Relaxed structures: Si

In pure Si, a fraction x of the Si atoms was replaced by Ge. Every composition used one cell of 8 atoms, and the atoms and the lattice relaxed.

Si5Ge3 (P-43m), relaxed in PBEsol (GPAW):
{"group": "P-43m", "cell": {"a": 5.527}, "sites": [["Ge", "3d", 0, 0, 0.5], ["Si", "1b", 0.5, 0.5, 0.5], ["Si", "4e", 0.2528, 0.2528, 0.2528]]}

Si3Ge5 (P-43m), relaxed in PBEsol (GPAW):
{"group": "P-43m", "cell": {"a": 5.588}, "sites": [["Ge", "1a", 0, 0, 0], ["Ge", "4e", 0.2529, 0.2529, 0.2529], ["Si", "3c", 0, 0.5, 0.5]]}
